Relaxed structures: Cd2Zn2SeTe3

In Cd2Zn2SeTe3, one Te atom in 12 (next to 2 Cd and 2 Zn) was replaced by Cl or Sb. All runs used one cell of 32 atoms, in which the atoms and the lattice relaxed.

Cl substituting for Te (next to 2 Cd and 2 Zn) in Cd2Zn2SeTe3 (P-4m2), 1 in 12, relaxed in r2SCAN:
32
Lattice="8.7504 0 0 0 -8.6891 0 -4.3752 4.3446 -12.6337" pbc="T T T"
Cd -0.006 -2.172 -10.864
Cd 4.381 -2.172 -10.864
Cd -0.019 2.172 -10.85
Cd 4.394 2.172 -10.85
Te -2.188 -2.172 -9.074
Te 2.188 -2.172 -9.088
Te -2.188 2.172 -9.066
Te 2.188 2.172 -9.094
Zn -2.188 -4.337 -7.582
Zn 2.188 -4.349 -7.593
Zn -2.188 -0.008 -7.582
Zn 2.188 0.005 -7.593
Se -0.003 -4.355 -6.291
Se 4.378 -4.355 -6.291
Se -0.003 0.011 -6.291
Se 4.378 0.011 -6.291
Zn 0.064 -2.172 -5.104
Zn 4.311 -2.172 -5.104
Zn -0.016 -6.517 -4.96
Zn 4.391 -6.517 -4.96
Cl 6.563 -2.172 -3.946
Te 2.188 -6.517 -3.502
Te 6.563 -6.517 -3.453
Te 2.188 -2.172 -3.501
Cd 6.563 -4.162 -1.821
Cd 6.563 -0.183 -1.821
Cd 2.188 -4.357 -1.71
Cd 2.188 0.012 -1.71
Te 4.4 -4.331 -0.004
Te 8.726 -4.331 -0.004
Te 4.4 -0.014 -0.004
Te 8.726 -0.014 -0.004

Cl substituting for Te (next to 2 Cd and 2 Zn) in Cd2Zn2SeTe3 (P-4m2), 1 in 12, relaxed in PBEsol:
32
Lattice="8.6998 0 0 0 -8.6453 0 -4.3499 4.3226 -12.4613" pbc="T T T"
Cd 0.003 -2.161 -10.737
Cd 4.347 -2.161 -10.737
Cd -0.005 2.161 -10.695
Cd 4.355 2.161 -10.695
Te -2.175 -2.161 -8.985
Te 2.175 -2.161 -8.982
Te -2.175 2.161 -8.957
Te 2.175 2.161 -8.957
Zn -2.175 -4.309 -7.493
Zn 2.175 -4.312 -7.482
Zn -2.175 -0.013 -7.493
Zn 2.175 -0.01 -7.482
Se -0.011 -4.322 -6.207
Se 4.361 -4.322 -6.207
Se -0.011 -0.001 -6.207
Se 4.361 -0.001 -6.207
Zn 0.039 -2.161 -4.995
Zn 4.311 -2.161 -4.995
Zn 0.002 -6.484 -4.923
Zn 4.348 -6.484 -4.923
Cl 6.525 -2.161 -3.737
Te 2.175 -6.484 -3.454
Te 6.525 -6.484 -3.454
Te 2.175 -2.161 -3.442
Cd 6.525 -4.221 -1.792
Cd 6.525 -0.102 -1.792
Cd 2.175 -4.333 -1.692
Cd 2.175 0.01 -1.692
Te 4.377 -4.3 -0.011
Te 8.673 -4.3 -0.011
Te 4.377 -0.023 -0.011
Te 8.673 -0.023 -0.011

Cl substituting for Te (next to 2 Cd and 2 Zn) in Cd2Zn2SeTe3 (P-4m2), 1 in 12, relaxed in HSE06:
32
Lattice="8.7843 0 0 0 -8.7323 0 -4.3922 4.3662 -12.6757" pbc="T T T"
Te 0.013 0.013 -12.673
Te 4.379 0.013 -12.673
Te 0.013 4.353 -12.673
Te 4.379 4.353 -12.673
Cd -0.014 -2.183 -10.906
Cd 4.406 -2.183 -10.906
Cd -0.014 2.183 -10.894
Cd 4.406 2.183 -10.894
Te -2.196 -2.183 -9.113
Te 2.196 -2.183 -9.145
Te -2.196 2.183 -9.12
Te 2.196 2.183 -9.144
Zn -2.196 -4.363 -7.618
Zn 2.196 -4.368 -7.634
Zn -2.196 -0.003 -7.618
Zn 2.196 0.001 -7.634
Se -0.001 -4.377 -6.316
Se 4.393 -4.377 -6.316
Se -0.001 0.011 -6.316
Se 4.393 0.011 -6.316
Zn 0.047 -2.183 -5.11
Zn 4.345 -2.183 -5.11
Zn -0.006 -6.549 -4.976
Zn 4.398 -6.549 -4.976
Cl 6.588 -2.183 -3.933
Te 2.196 -6.549 -3.491
Te 6.588 -6.549 -3.465
Te 2.196 -2.183 -3.508
Cd 6.588 -4.241 -1.785
Cd 6.588 -0.125 -1.785
Cd 2.196 -4.369 -1.719
Cd 2.196 0.003 -1.719

Sb substituting for Te (next to 2 Cd and 2 Zn) in Cd2Zn2SeTe3 (P-4m2), 1 in 12, relaxed in r2SCAN:
32
Lattice="8.7401 0 0 0 -8.6893 0 -4.37 4.3446 -12.6702" pbc="T T T"
Te -4.363 -4.325 -12.667
Te -0.007 -4.325 -12.667
Te -4.363 -0.019 -12.667
Te -0.007 -0.019 -12.667
Cd -0.006 -2.172 -10.865
Cd 4.376 -2.172 -10.865
Cd -0.014 2.172 -10.918
Cd 4.384 2.172 -10.918
Te 2.185 2.172 -9.171
Te -2.185 -2.172 -9.098
Te 2.185 -2.172 -9.115
Te -2.185 2.172 -9.138
Zn -2.185 -4.359 -7.612
Zn 2.185 -4.368 -7.636
Zn -2.185 0.014 -7.612
Zn 2.185 0.023 -7.636
Se 0.011 -4.361 -6.346
Se 4.36 -4.361 -6.346
Se 0.011 0.017 -6.346
Se 4.36 0.017 -6.346
Zn -0.001 -6.517 -5.041
Zn 4.372 -6.517 -5.041
Zn -0.036 -2.172 -5.036
Zn 4.406 -2.172 -5.036
Te 2.185 -2.172 -3.563
Sb 6.555 -2.172 -3.581
Te 2.185 -6.517 -3.544
Te 6.555 -6.517 -3.511
Cd 2.185 -4.333 -1.781
Cd 6.555 -4.254 -1.755
Cd 6.555 -0.091 -1.755
Cd 2.185 -0.011 -1.781

Sb substituting for Te (next to 2 Cd and 2 Zn) in Cd2Zn2SeTe3 (P-4m2), 1 in 12, relaxed in PBEsol:
32
Lattice="8.6706 0 0 0 -8.6148 0 -4.3353 4.3074 -12.5475" pbc="T T T"
Cd -0.007 -2.154 -10.761
Cd 4.343 -2.154 -10.761
Cd -0.016 2.154 -10.82
Cd 4.351 2.154 -10.82
Te -2.168 2.154 -9.058
Te 2.168 2.154 -9.096
Te -2.168 -2.154 -9.015
Te 2.168 -2.154 -9.034
Zn 2.168 -4.334 -7.567
Zn 2.168 0.026 -7.567
Zn -2.168 -4.322 -7.539
Zn -2.168 0.015 -7.539
Se 0.011 -4.323 -6.284
Se 4.324 -4.323 -6.284
Se 0.011 0.016 -6.284
Se 4.324 0.016 -6.284
Zn -0.004 -6.461 -4.985
Zn 4.34 -6.461 -4.985
Zn -0.032 -2.154 -4.984
Zn 4.367 -2.154 -4.984
Te 2.168 -6.461 -3.503
Te 6.503 -6.461 -3.466
Te 2.168 -2.154 -3.521
Sb 6.503 -2.154 -3.542
Cd 2.168 -4.296 -1.76
Cd 2.168 -0.011 -1.76
Cd 6.503 -4.22 -1.733
Cd 6.503 -0.088 -1.733
Te 0.008 -8.593 0.001
Te 4.328 -8.593 0.001
Te 0.008 -4.329 0.001
Te 4.328 -4.329 0.001

Sb substituting for Te (next to 2 Cd and 2 Zn) in Cd2Zn2SeTe3 (P-4m2), 1 in 12, relaxed in HSE06:
32
Lattice="8.7736 0 0 0 -8.7233 0 -4.3868 4.3616 -12.7014" pbc="T T T"
Te -4.377 -4.345 -12.695
Te -0.01 -4.345 -12.695
Te -4.377 -0.017 -12.695
Te -0.01 -0.017 -12.695
Cd -0.014 2.181 -10.951
Cd 4.401 2.181 -10.951
Cd -0.007 -2.181 -10.904
Cd 4.394 -2.181 -10.904
Te 2.193 -2.181 -9.16
Te -2.193 2.181 -9.178
Te 2.193 2.181 -9.21
Te -2.193 -2.181 -9.143
Zn 2.193 -4.383 -7.668
Zn 2.193 0.021 -7.668
Zn -2.193 -4.374 -7.645
Zn -2.193 0.012 -7.645
Se 0.01 -4.378 -6.364
Se 4.377 -4.378 -6.364
Se 0.01 0.016 -6.364
Se 4.377 0.016 -6.364
Zn 0.003 -6.542 -5.046
Zn 4.384 -6.542 -5.046
Zn -0.027 -2.181 -5.046
Zn 4.414 -2.181 -5.046
Sb 6.58 -2.181 -3.577
Te 2.193 -6.542 -3.531
Te 6.58 -6.542 -3.506
Te 2.193 -2.181 -3.547
Cd 2.193 -4.353 -1.772
Cd 2.193 -0.009 -1.772
Cd 6.58 -4.277 -1.737
Cd 6.58 -0.084 -1.737
